Crystal record: SnGe3Si9C (Cm)

This crystal was built from Ge4Si9C (Cm; itself made from Si by substitution) by replacing 25% of the Ge by Sn in an ordered pattern.

Method
r2SCAN: meta-GGA DFT, gave the structure
PBEsol: plane-wave DFT, relaxed for itself
PET-OMat-S: machine-learned potential, relaxed for itself

Computing times, on virtual CPUs of a shared Intel Xeon server
Method | k-points | One run
r2SCAN | 8×8×4 | 3.3 min on 2 CPUs
PBEsol | 8×8×4 | 3.7 min on 1 CPU
HSE06 | 8×8×4 | 2.7 min on 8 CPUs
PET-OMat-S | n/a | under 1 s on 1 CPU
One run is the wall time to compute the 14-atom cell from scratch, at fixed geometry with those k-points, plus any analysis of its bands, orbitals and charges, which differs between methods.

The formation energy's elemental references include diamond-cubic C. The density of states is a broadened average over interpolated bands, and can be 20% or more from the value at the Fermi level itself.

Structure
data_SnGe3Si9C
_symmetry_space_group_name_H-M 'Cm'
_symmetry_Int_Tables_number 8
_cell_length_a 16.61
_cell_length_b 3.816
_cell_length_c 9.385
_cell_angle_alpha 90
_cell_angle_beta 111.6
_cell_angle_gamma 90
loop_
_atom_site_label
_atom_site_fract_x
_atom_site_fract_y
_atom_site_fract_z
C1 0.2806 0 0.3545
Si1 0.0107 0 0.7527
Si2 0.9883 0 0.4937
Si3 0.4376 0 0.0627
Si4 0.8369 0 0.3367
Si5 0.2715 0 0.5536
Si6 0.7068 0 0.6144
Si7 0.1636 0 0.2036
Si8 0.5604 0 0.4546
Si9 0.5843 0 0.2236
Sn1 0.4184 0 0.7801
Ge1 0.8623 0 0.0992
Ge2 0.7256 0 0.8823
Ge3 0.153 0 0.9384

Properties
Property | r2SCAN | PBEsol | PET-OMat-S
Formation energy (eV/atom) | 0.157 | 0.143 | 0.154
Volume per atom (Å³) | 19.75 | 19.54 | 20.07
Bulk modulus (GPa) | 89 | 87 | 79
Density of states within 0.4 eV of E_F (states/eV per atom) | 0.06 | 0.09 | n/a
Shear modulus (GPa) | 64 | 57 | 52
Debye temperature from elasticity (K) | 512 | 483 | 465

It has no band gap in r2SCAN. It has none in HSE06 either.

Stability
At 0 K, PBEsol finds no imaginary vibration at the zone centre. In r2SCAN it is unstable against its elements.